Trigonal Ir2CoAl from first principles

The starting structure is that of Co (P6_3/mmc), with 1/2 of the Co replaced by Ir and 1/4 of the Co replaced by Al in one ordered arrangement.

PBEsol: plane-wave DFT (VASP), gave the structure
PET-OMat-S: machine-learned potential, relaxed for itself

Computing times, on virtual CPUs of a shared server
Method | k-points | One run
PBEsol (VASP) | 15×15×4 | 2.4 min on 1 CPU
revTPSS (VASP) | 15×15×4 | 16 min on 2 CPUs
PET-OMat-S | n/a | under 1 s on 1 CPU
One run is the wall time to compute the 4-atom cell from scratch, at fixed geometry with those k-points, plus any analysis of its bands, orbitals and charges, which differs between methods.

The plasma energy is the unscreened one, from the bands' slopes on the Fermi surface, which was sampled on a fine grid of its own, and not on the k-mesh. It is not the plasmon's energy, which is shifted by transitions between bands. Among metals that have been measured, Drude fits to optical data mostly come within 10% of such values for simple and noble metals. They are up to about 40% lower for transition metals and their compounds, and lower still for strongly correlated ones. The mean over directions is a root mean square. Spin-orbit coupling can matter with Ir: in tests on metals with 5d elements, it lowered the plasma energy by 5% typically and 17% at most. Bulk Ir2CoAl was computed with parallel spins. At its relaxed geometry under PBEsol, the lower of two antiparallel starts ends within 15 meV per magnetic atom, so the true order is left open.

The crystal is trigonal (P3m1). Its primitive cell in fractional coordinates:
a, b, c = 2.714, 2.714, 8.225 Å; α, β, γ = 90°, 90°, 120°
Al 0.6667 0.3333 0.7388
Co 0 0 0.508
Ir 0 0 0.9892
Ir 0.3333 0.6667 0.264

Method | Formation energy (eV/atom) | Spin moment per atom (μB) | Volume per atom (Å³) | Drude plasma energy (mean over directions), in eV
PBEsol | −0.158 | 0.28 | 13.12 | 4.91
PET-OMat-S | −0.190 | n/a | 13.53 | n/a

It has no band gap in PBEsol, and the states at the Fermi level are mainly Ir d and Co d. In Quantum ESPRESSO, PBEsol gives a spin moment per atom of 0.34 μB. With 20×20×6 k-points in place of 15×15×4, PBEsol gives a spin moment per atom of 0.24 μB.

At 0 K, PET-OMat-S finds no imaginary vibration in a supercell of 64 atoms.